Relaxed structures: Ag2Li3F5

Hydrostatic pressure was applied to Ag2Li3F5. The atoms and the lattice relaxed at each pressure.

Ag2Li3F5 (I4/mmm), unstable to distortion according to a learned potential, relaxed in PBEsol (VASP):
{"group": "I4/mmm", "cell": {"a": 2.938, "c": 24.028}, "sites": [["Ag", "4e", 0, 0, 0.2905], ["F", "2a", 0, 0, 0], ["F", "4e", 0, 0, 0.1649], ["F", "4e", 0, 0, 0.4186], ["Li", "2b", 0, 0, 0.5], ["Li", "4e", 0, 0, 0.0814]]}

Ag2Li3F5 (I4/mmm), at 1.5 GPa, relaxed in PBEsol (VASP):
{"group": "I4/mmm", "cell": {"a": 2.916, "c": 23.899}, "sites": [["Ag", "4e", 0, 0, 0.2906], ["F", "2a", 0, 0, 0], ["F", "4e", 0, 0, 0.1641], ["F", "4e", 0, 0, 0.4185], ["Li", "2b", 0, 0, 0.5], ["Li", "4e", 0, 0, 0.0813]]}

Ag2Li3F5 (I4/mmm), at 3 GPa, relaxed in PBEsol (VASP):
{"group": "I4/mmm", "cell": {"a": 2.895, "c": 23.804}, "sites": [["Ag", "4e", 0, 0, 0.2908], ["F", "2a", 0, 0, 0], ["F", "4e", 0, 0, 0.1634], ["F", "4e", 0, 0, 0.4185], ["Li", "2b", 0, 0, 0.5], ["Li", "4e", 0, 0, 0.0812]]}

Ag2Li3F5 (I4/mmm), at 4.5 GPa, relaxed in PBEsol (VASP):
{"group": "I4/mmm", "cell": {"a": 2.877, "c": 23.705}, "sites": [["Ag", "4e", 0, 0, 0.2908], ["F", "2a", 0, 0, 0], ["F", "4e", 0, 0, 0.1628], ["F", "4e", 0, 0, 0.4185], ["Li", "2b", 0, 0, 0.5], ["Li", "4e", 0, 0, 0.0811]]}

Ag2Li3F5 (I4/mmm), at 6 GPa, relaxed in PBEsol (VASP):
{"group": "I4/mmm", "cell": {"a": 2.861, "c": 23.601}, "sites": [["Ag", "4e", 0, 0, 0.291], ["F", "2a", 0, 0, 0], ["F", "4e", 0, 0, 0.1622], ["F", "4e", 0, 0, 0.4184], ["Li", "2b", 0, 0, 0.5], ["Li", "4e", 0, 0, 0.0809]]}
